Ti5V3 (P4/mmm)

This crystal was modelled from Ti5Mo3 (P4/mmm) by replacing Mo by V.

Method
Structure relaxed by r2SCAN in our DFT code. Also run on that structure: the hybrid HSE06 (our DFT code). Relaxed separately: PBEsol (our DFT code) and LDA (VASP).

Computing times, on virtual CPUs of a shared AMD EPYC server
Method | k-points | One run
r2SCAN (our DFT code) | 12×12×3 | 51 s on 1 CPU
r2SCAN (GPAW) | 12×12×3 | not given
PBEsol (our DFT code) | 12×12×3 | 37 s on 1 CPU
LDA (VASP) | 12×12×3 | not given
r2SCAN+SOC (our DFT code) | 12×12×3 | 79 s on 2 CPUs
r2SCAN-L (VASP) | 12×12×3 | not given
HSE06 (our DFT code) | 10×10×3 | 50 s on 6 CPUs
One run is the wall time to compute the 8-atom cell from scratch, at fixed geometry with those k-points, plus any analysis of its bands, orbitals and charges, which differs between methods.

A machine-learned potential finds that this structure, once disturbed, distorts and gains at least 15 meV per atom. HSE06 tends to make a metal's bands too wide and its moments too large, so a GGA is often nearer to measurement. The density of states is a broadened average over interpolated bands, and can be 20% or more from the value at the Fermi level itself.

Properties
Property | Method and value
Formation energy (eV/atom) | r2SCAN gives 0.126, PBEsol gives 0.100, LDA gives 0.085
Volume per atom (Å³) | r2SCAN gives 15.68, PBEsol gives 15.14, LDA gives 14.59
Bulk modulus (GPa) | PBEsol gives 134
Density of states at E_F (states/eV per atom) | r2SCAN gives 1.95, HSE06 gives 1.45, PBEsol gives 1.98, LDA gives 1.89
Shear modulus (GPa) | PBEsol gives 31
Debye temperature from elasticity (K) | PBEsol gives 326
Highest phonon at Γ (cm⁻¹) | PBEsol gives 241

It has no band gap in r2SCAN, and the states at the Fermi level are mainly Ti d and V d. It has none in HSE06 either. The machine-learned potential PET-MAD-S 1.6 has no result, as it relaxes the crystal to another structure.

Stability
At 0 K, PBEsol finds no imaginary vibration at the zone centre. In r2SCAN it is unstable against its elements.

Structure
The crystal is tetragonal (P4/mmm). Its primitive cell in extended XYZ format, in Å:
8
Lattice="3.1484 0 0 0 3.1484 0 0 0 12.6583" pbc="T T T"
Ti 0 0 0
Ti 0 0 3.008
Ti 0 0 9.651
Ti 1.574 1.574 4.871
Ti 1.574 1.574 7.787
V 0 0 6.329
V 1.574 1.574 1.525
V 1.574 1.574 11.134